Relaxed structures: Ni2CuSn

In Ni2CuSn, every Cu atom was replaced by Co, Pd, Ag or Au. Each began in the structure of Ni2CuSn, and the atoms and the lattice relaxed within its symmetry.

Ni2CuSn (F-43m), unstable to distortion according to a learned potential, relaxed in revPBE (GPAW):
{"group": "F-43m", "cell": {"a": 6.038}, "sites": [["Cu", "4d", 0.25, 0.25, 0.75], ["Ni", "4b", 0, 0, 0.5], ["Ni", "4c", 0.25, 0.25, 0.25], ["Sn", "4a", 0, 0, 0]]}

Ni2CuSn (F-43m), unstable to distortion according to a learned potential, relaxed in r2SCAN+rVV10 (VASP):
{"group": "F-43m", "cell": {"a": 5.913}, "sites": [["Cu", "4d", 0.25, 0.25, 0.75], ["Ni", "4b", 0, 0, 0.5], ["Ni", "4c", 0.25, 0.25, 0.25], ["Sn", "4a", 0, 0, 0]]}

Ni2CuSn (F-43m), unstable to distortion according to a learned potential, relaxed in WC (SIESTA):
{"group": "F-43m", "cell": {"a": 5.907}, "sites": [["Cu", "4d", 0.25, 0.25, 0.75], ["Ni", "4b", 0, 0, 0.5], ["Ni", "4c", 0.25, 0.25, 0.25], ["Sn", "4a", 0, 0, 0]]}

Ni2CoSn (F-43m), spin-polarized, not the ground state, unstable to distortion according to a learned potential, relaxed in revPBE (GPAW):
{"group": "F-43m", "cell": {"a": 5.978}, "sites": [["Co", "4d", 0.25, 0.25, 0.75], ["Ni", "4b", 0, 0, 0.5], ["Ni", "4c", 0.25, 0.25, 0.25], ["Sn", "4a", 0, 0, 0]]}

Ni2CoSn (F-43m), spin-polarized, not the ground state, unstable to distortion according to a learned potential, relaxed in WC (SIESTA):
{"group": "F-43m", "cell": {"a": 5.853}, "sites": [["Co", "4d", 0.25, 0.25, 0.75], ["Ni", "4b", 0, 0, 0.5], ["Ni", "4c", 0.25, 0.25, 0.25], ["Sn", "4a", 0, 0, 0]]}

Ni2PdSn (F-43m), unstable to distortion according to a learned potential, relaxed in revPBE (GPAW):
{"group": "F-43m", "cell": {"a": 6.163}, "sites": [["Ni", "4b", 0, 0, 0.5], ["Ni", "4c", 0.25, 0.25, 0.25], ["Pd", "4d", 0.25, 0.25, 0.75], ["Sn", "4a", 0, 0, 0]]}

Ni2PdSn (F-43m), unstable to distortion according to a learned potential, relaxed in WC (SIESTA):
{"group": "F-43m", "cell": {"a": 6.052}, "sites": [["Ni", "4b", 0, 0, 0.5], ["Ni", "4c", 0.25, 0.25, 0.25], ["Pd", "4d", 0.25, 0.25, 0.75], ["Sn", "4a", 0, 0, 0]]}

Ni2AgSn (F-43m), unstable to distortion according to a learned potential, relaxed in revPBE (GPAW):
{"group": "F-43m", "cell": {"a": 6.268}, "sites": [["Ag", "4d", 0.25, 0.25, 0.75], ["Ni", "4b", 0, 0, 0.5], ["Ni", "4c", 0.25, 0.25, 0.25], ["Sn", "4a", 0, 0, 0]]}

Ni2AgSn (F-43m), unstable to distortion according to a learned potential, relaxed in WC (SIESTA):
{"group": "F-43m", "cell": {"a": 6.14}, "sites": [["Ag", "4d", 0.25, 0.25, 0.75], ["Ni", "4b", 0, 0, 0.5], ["Ni", "4c", 0.25, 0.25, 0.25], ["Sn", "4a", 0, 0, 0]]}

Ni2AuSn (F-43m), unstable to distortion according to a learned potential, relaxed in revPBE (GPAW):
{"group": "F-43m", "cell": {"a": 6.292}, "sites": [["Au", "4d", 0.25, 0.25, 0.75], ["Ni", "4b", 0, 0, 0.5], ["Ni", "4c", 0.25, 0.25, 0.25], ["Sn", "4a", 0, 0, 0]]}

Ni2AuSn (F-43m), unstable to distortion according to a learned potential, relaxed in WC (SIESTA):
{"group": "F-43m", "cell": {"a": 6.17}, "sites": [["Au", "4d", 0.25, 0.25, 0.75], ["Ni", "4b", 0, 0, 0.5], ["Ni", "4c", 0.25, 0.25, 0.25], ["Sn", "4a", 0, 0, 0]]}

Ni2PdSn (F-43m), held on the lattice of Ni2CuSn, spin-polarized, relaxed in PBE (VASP):
{"group": "F-43m", "cell": {"a": 6.005}, "sites": [["Ni", "4b", 0, 0, 0.5], ["Ni", "4c", 0.25, 0.25, 0.25], ["Pd", "4d", 0.25, 0.25, 0.75], ["Sn", "4a", 0, 0, 0]]}

Ni2PdSn (F-43m), held on the lattice of Ni2CuSn, spin-polarized, relaxed in revPBE (GPAW):
{"group": "F-43m", "cell": {"a": 6.038}, "sites": [["Ni", "4b", 0, 0, 0.5], ["Ni", "4c", 0.25, 0.25, 0.25], ["Pd", "4d", 0.25, 0.25, 0.75], ["Sn", "4a", 0, 0, 0]]}

Ni2PdSn (F-43m), held on the lattice of Ni2CuSn, spin-polarized, relaxed in r2SCAN+rVV10 (VASP):
{"group": "F-43m", "cell": {"a": 5.913}, "sites": [["Ni", "4b", 0, 0, 0.5], ["Ni", "4c", 0.25, 0.25, 0.25], ["Pd", "4d", 0.25, 0.25, 0.75], ["Sn", "4a", 0, 0, 0]]}

Ni2PdSn (F-43m), held on the lattice of Ni2CuSn, spin-polarized, relaxed in WC (SIESTA):
{"group": "F-43m", "cell": {"a": 5.908}, "sites": [["Ni", "4b", 0, 0, 0.5], ["Ni", "4c", 0.25, 0.25, 0.25], ["Pd", "4d", 0.25, 0.25, 0.75], ["Sn", "4a", 0, 0, 0]]}
